Relaxed structures: In2GaAl5N8

One point defect at a time was put into In2GaAl5N8: N vacancy (site 3 of 8); N vacancy (site 6 of 8); Ga interstitial. The perfect cell has 32 atoms. Its lattice was held, and the atoms relaxed.

In2GaAl5N8 (Cm), relaxed in r2SCAN:
{"group": "Cm", "cell": {"a": 11.846, "b": 3.209, "c": 11.207, "beta": 118.44}, "sites": [["Al", "2a", 0.0003, 0, 0.3236], ["Al", "2a", 0.0033, 0.5, 0.087], ["Al", "2a", 0.0079, 0, 0.8457], ["Al", "2a", 0.2444, 0.5, 0.5359], ["Al", "2a", 0.2517, 0.5, 0.0484], ["Ga", "2a", 0.2482, 0, 0.2864], ["In", "2a", 0.2583, 0, 0.7977], ["In", "2a", 0.4881, 0, 0.5761], ["N", "2a", 0.187, 0.5, 0.1758], ["N", "2a", 0.1874, 0.5, 0.6624], ["N", "2a", 0.1883, 0, 0.4251], ["N", "2a", 0.191, 0, 0.9444], ["N", "2a", 0.4249, 0.5, 0.6516], ["N", "2a", 0.4373, 0, 0.3646], ["N", "2a", 0.44, 0.5, 0.1325], ["N", "2a", 0.4619, 0, 0.9028]]}

In2GaAl5N8 (Cm), relaxed in PBEsol:
{"group": "Cm", "cell": {"a": 11.847, "b": 3.212, "c": 11.199, "beta": 118.38}, "sites": [["Al", "2a", 0.0001, 0, 0.3239], ["Al", "2a", 0.0031, 0.5, 0.0872], ["Al", "2a", 0.0079, 0, 0.8452], ["Al", "2a", 0.2442, 0.5, 0.5354], ["Al", "2a", 0.2517, 0.5, 0.0483], ["Ga", "2a", 0.2481, 0, 0.2865], ["In", "2a", 0.2588, 0, 0.7979], ["In", "2a", 0.4887, 0, 0.5765], ["N", "2a", 0.187, 0.5, 0.1761], ["N", "2a", 0.1877, 0.5, 0.663], ["N", "2a", 0.1879, 0, 0.4248], ["N", "2a", 0.1913, 0, 0.9441], ["N", "2a", 0.4248, 0.5, 0.6511], ["N", "2a", 0.437, 0, 0.3651], ["N", "2a", 0.4397, 0.5, 0.1324], ["N", "2a", 0.4621, 0, 0.9026]]}

A neutral N vacancy (site 3 of 8) in In2GaAl5N8 (Cm), 32-atom cell, spin-polarized, relaxed in r2SCAN:
31
Lattice="-5.9231 1.6043 -0.0039 0 6.4171 0 -0.5798 -1.6043 -9.8551" pbc="T T T"
N -3.158 1.618 -9.287
N -3.085 4.832 -9.288
N -0.631 3.201 -8.899
Al -1.568 1.691 -8.294
Al -1.488 4.74 -8.278
In -5.03 1.568 -8.038
In -4.7 4.803 -7.849
N -4.644 3.127 -6.596
N -4.645 6.452 -6.561
N -1.555 1.61 -6.411
N -1.582 4.805 -6.399
In -2.753 0.019 -5.711
In -2.77 3.186 -5.688
Al -5.949 3.198 -5.298
Al -5.961 6.416 -5.283
N -5.869 1.605 -4.184
N -5.856 4.805 -4.192
N -3.21 3.203 -3.575
N -3.202 6.428 -3.594
Al -4.18 1.6 -3.196
Al -4.166 4.822 -3.202
Ga -1.385 0.007 -2.815
Ga -1.38 3.207 -2.816
N -1.214 1.607 -1.671
N -1.253 4.817 -1.731
N -4.465 1.597 -1.306
N -4.465 4.836 -1.312
Al -5.405 3.221 -0.877
Al -5.482 6.42 -0.857
Al -2.691 4.822 -0.468
Al -2.69 1.623 -0.444

A neutral N vacancy (site 3 of 8) in In2GaAl5N8 (Cm), 32-atom cell, spin-polarized, relaxed in PBEsol:
31
Lattice="-5.9235 1.6059 -0.0083 0 6.4237 0 -0.5872 -1.6059 -9.8547" pbc="T T T"
N -3.146 1.599 -9.285
N -3.109 4.825 -9.292
N -0.641 3.209 -8.897
Al -1.565 1.694 -8.281
Al -1.515 4.746 -8.277
In -5.019 1.606 -8.042
In -4.712 4.808 -7.848
N -4.64 3.141 -6.589
N -4.664 6.48 -6.594
N -1.556 1.604 -6.406
N -1.595 4.816 -6.398
In -2.775 0.021 -5.72
In -2.766 3.19 -5.684
Al -5.951 3.201 -5.29
Al -5.971 6.429 -5.289
N -5.87 1.606 -4.183
N -5.858 4.814 -4.198
N -3.208 3.203 -3.573
N -3.203 6.434 -3.6
Al -4.181 1.601 -3.199
Al -4.167 4.824 -3.211
Ga -1.388 0.003 -2.818
Ga -1.38 3.209 -2.817
N -1.214 1.605 -1.676
N -1.253 4.819 -1.733
N -4.465 1.596 -1.301
N -4.465 4.837 -1.317
Al -5.404 3.221 -0.886
Al -5.48 6.424 -0.863
Al -2.693 1.611 -0.452
Al -2.694 4.815 -0.469

A neutral N vacancy (site 6 of 8) in In2GaAl5N8 (Cm), 32-atom cell, spin-polarized, relaxed in r2SCAN:
31
Lattice="-5.9231 1.6043 -0.0039 0 6.4171 0 -0.5798 -1.6043 -9.8551" pbc="T T T"
N -3.128 1.596 -9.312
N -3.143 4.811 -9.315
N -0.653 -0.005 -8.904
N -0.64 3.208 -8.892
Al -1.504 4.807 -8.351
Al -1.489 1.601 -8.333
In -4.72 1.601 -7.873
In -4.711 4.845 -7.861
N -4.607 3.217 -6.55
N -1.589 4.795 -6.451
N -4.63 6.446 -6.484
N -1.546 1.59 -6.407
In -2.725 3.189 -5.669
In -2.708 -0.013 -5.63
Al -5.937 3.247 -5.297
Al -6.029 6.371 -5.29
N -5.882 4.806 -4.185
N -3.186 3.263 -3.578
N -3.331 6.441 -3.575
Al -4.212 4.827 -3.175
Al -4.104 1.668 -3.148
Ga -1.393 -0.069 -2.952
Ga -1.384 3.214 -2.803
N -1.27 1.561 -1.779
N -1.263 4.813 -1.716
N -4.493 1.617 -1.296
N -4.511 4.807 -1.299
Al -5.508 3.201 -0.871
Al -5.489 6.423 -0.859
Al -2.698 1.591 -0.489
Al -2.722 4.811 -0.481

A neutral N vacancy (site 6 of 8) in In2GaAl5N8 (Cm), 32-atom cell, spin-polarized, relaxed in PBEsol:
31
Lattice="-5.9235 1.6059 -0.0083 0 6.4237 0 -0.5872 -1.6059 -9.8547" pbc="T T T"
N -3.144 1.611 -9.324
N -3.146 4.815 -9.305
N -0.662 -0.001 -8.895
N -0.655 3.216 -8.898
Al -1.507 1.611 -8.345
Al -1.505 4.817 -8.332
In -4.726 1.6 -7.876
In -4.729 4.817 -7.871
N -4.646 3.199 -6.525
N -4.61 6.428 -6.524
N -1.59 1.621 -6.434
N -1.564 4.81 -6.414
In -2.708 0.002 -5.652
In -2.752 3.217 -5.672
Al -6.015 3.257 -5.306
Al -5.972 6.371 -5.294
N -5.889 4.805 -4.18
N -3.224 3.226 -3.582
N -3.279 6.409 -3.588
Al -4.211 4.815 -3.177
Al -4.101 1.604 -3.143
Ga -1.36 -0.004 -2.943
Ga -1.404 3.219 -2.806
N -1.266 1.589 -1.757
N -1.26 4.839 -1.75
N -4.49 1.612 -1.292
N -4.506 4.816 -1.299
Al -5.496 3.21 -0.865
Al -5.491 6.43 -0.87
Al -2.7 1.598 -0.476
Al -2.717 4.829 -0.492

A neutral Ga interstitial in In2GaAl5N8 (Cm), 32-atom cell, spin-polarized, relaxed in PBEsol:
33
Lattice="-5.9235 1.6059 -0.0083 0 6.4237 0 -0.5872 -1.6059 -9.8547" pbc="T T T"
Ga -4.955 -0.172 -9.704
N -3.079 4.753 -9.191
N -3.017 1.87 -9.122
N -0.931 0.093 -8.998
N -6.412 4.889 -8.938
Al -1.423 1.771 -8.206
Al -1.461 4.797 -8.238
In -4.754 1.538 -7.822
In -4.603 4.736 -7.643
N -1.566 1.643 -6.353
N -4.682 3.091 -6.438
N -1.592 4.802 -6.379
N -4.62 6.386 -6.387
In -2.699 0.019 -5.611
In -2.767 3.203 -5.634
Al -6.028 3.204 -5.194
Al -6.031 6.403 -5.222
N -6.066 1.588 -4.192
N -6.019 4.817 -4.126
N -3.438 3.185 -3.598
N -3.341 6.435 -3.558
Al -4.372 1.567 -3.241
Al -4.301 4.833 -3.201
Ga -1.65 3.195 -2.856
Ga -1.531 0.014 -2.759
N -1.432 1.668 -1.754
N -1.575 4.768 -1.769
N -5.146 1.527 -1.553
N -4.624 4.822 -1.316
Al -5.649 3.286 -1.009
Al -5.841 6.254 -0.994
Al -2.868 4.859 -0.415
Al -2.087 1.752 -0.01
